Relaxed structures: V5Pt4Pd

The amount of Au in V5Pt4Pd was varied, by putting it in place of one Pt atom (site 2 of 2) in cells of 20 and 10 atoms. In each cell the atoms and the lattice relaxed.

V5Pt4Pd (P4/mmm), relaxed in PBEsol (VASP):
{"group": "P4/mmm", "cell": {"a": 2.666, "c": 19.33}, "sites": [["Pd", "1d", 0.5, 0.5, 0.5], ["Pt", "2h", 0.5, 0.5, 0.1], ["Pt", "2h", 0.5, 0.5, 0.3001], ["V", "1a", 0, 0, 0], ["V", "2g", 0, 0, 0.2], ["V", "2g", 0, 0, 0.3999]]}

V5Pt4Pd (P4/mmm), relaxed in BEEF-vdW (VASP):
{"group": "P4/mmm", "cell": {"a": 2.707, "c": 19.612}, "sites": [["Pd", "1d", 0.5, 0.5, 0.5], ["Pt", "2h", 0.5, 0.5, 0.0999], ["Pt", "2h", 0.5, 0.5, 0.2997], ["V", "1a", 0, 0, 0], ["V", "2g", 0, 0, 0.1997], ["V", "2g", 0, 0, 0.3994]]}

Au substituting for Pt (site 2 of 2) in V5Pt4Pd (P4/mmm), 12.5% Au, relaxed in r2SCAN (VASP):
20
Lattice="-2.6855 2.6855 0 -2.6855 -2.6855 0 2.6855 0 19.5765" pbc="T T T"
Pt -1.343 -1.343 1.92
Pt -1.343 1.343 1.92
V -2.685 0 3.854
V 0 0 3.854
Au -1.343 -1.343 5.874
Pt -1.343 1.343 5.865
V -2.685 0 7.891
V 0 0 7.891
Pd -1.343 -1.343 9.829
Pd -1.343 1.343 9.827
V -2.685 0 11.778
V 0 0 11.778
Pt -1.343 -1.343 13.715
Pt -1.343 1.343 13.716
V -2.685 0 15.66
V 0 0 15.66
Pt -1.343 -1.343 17.604
Pt -1.343 1.343 17.607
V -2.685 0 19.549
V 0 0 19.549

Au substituting for Pt (site 2 of 2) in V5Pt4Pd (P4/mmm), 12.5% Au, relaxed in PBEsol (VASP):
20
Lattice="-2.6678 2.6678 0 -2.6678 -2.6678 0 2.6678 0 19.4385" pbc="T T T"
Pt -1.334 -1.334 1.909
Pt -1.334 1.334 1.908
V -2.668 0 3.83
V 0 0 3.83
Au -1.334 -1.334 5.834
Pt -1.334 1.334 5.829
V -2.668 0 7.838
V 0 0 7.838
Pd -1.334 -1.334 9.758
Pd -1.334 1.334 9.758
V -2.668 0 11.691
V 0 0 11.691
Pt -1.334 -1.334 13.614
Pt -1.334 1.334 13.616
V -2.668 0 15.548
V 0 0 15.548
Pt -1.334 -1.334 17.48
Pt -1.334 1.334 17.483
V -2.668 0 19.411
V 0 0 19.411

Au substituting for Pt (site 2 of 2) in V5Pt4Pd (P4/mmm), 12.5% Au, relaxed in BEEF-vdW (VASP):
20
Lattice="-2.7103 2.7103 0 -2.7103 -2.7103 0 2.7103 0 19.7304" pbc="T T T"
Pt -1.355 -1.355 1.929
Pt -1.355 1.355 1.932
V -2.71 0 3.88
V 0 0 3.88
Au -1.355 -1.355 5.921
Pt -1.355 1.355 5.898
V -2.71 0 7.95
V 0 0 7.95
Pd -1.355 -1.355 9.91
Pd -1.355 1.355 9.908
V -2.71 0 11.877
V 0 0 11.877
Pt -1.355 -1.355 13.828
Pt -1.355 1.355 13.828
V -2.71 0 15.787
V 0 0 15.787
Pt -1.355 -1.355 17.744
Pt -1.355 1.355 17.746
V -2.71 0 19.701
V 0 0 19.701

Au substituting for Pt (site 2 of 2) in V5Pt4Pd (P4/mmm), 25% Au, relaxed in r2SCAN (VASP):
10
Lattice="2.6906 0 0 0 2.6906 0 0 0 19.6722" pbc="T T T"
Pt 1.345 1.345 1.891
V 0 0 3.817
Au 1.345 1.345 5.899
V 0 0 7.985
Pd 1.345 1.345 9.916
V 0 0 11.86
Pt 1.345 1.345 13.794
V 0 0 15.737
Pt 1.345 1.345 17.68
V 0 0 19.62

Au substituting for Pt (site 2 of 2) in V5Pt4Pd (P4/mmm), 25% Au, relaxed in PBEsol (VASP):
10
Lattice="2.6721 0 0 0 2.6721 0 0 0 19.5367" pbc="T T T"
Pt 1.336 1.336 1.881
V 0 0 3.797
Au 1.336 1.336 5.861
V 0 0 7.931
Pd 1.336 1.336 9.845
V 0 0 11.772
Pt 1.336 1.336 13.694
V 0 0 15.626
Pt 1.336 1.336 17.559
V 0 0 19.485

Au substituting for Pt (site 2 of 2) in V5Pt4Pd (P4/mmm), 25% Au, relaxed in BEEF-vdW (VASP):
10
Lattice="2.7156 0 0 0 2.7156 0 0 0 19.8472" pbc="T T T"
Pt 1.358 1.358 1.897
V 0 0 3.839
Au 1.358 1.358 5.945
V 0 0 8.06
Pd 1.358 1.358 10.013
V 0 0 11.976
Pt 1.358 1.358 13.924
V 0 0 15.88
Pt 1.358 1.358 17.836
V 0 0 19.789
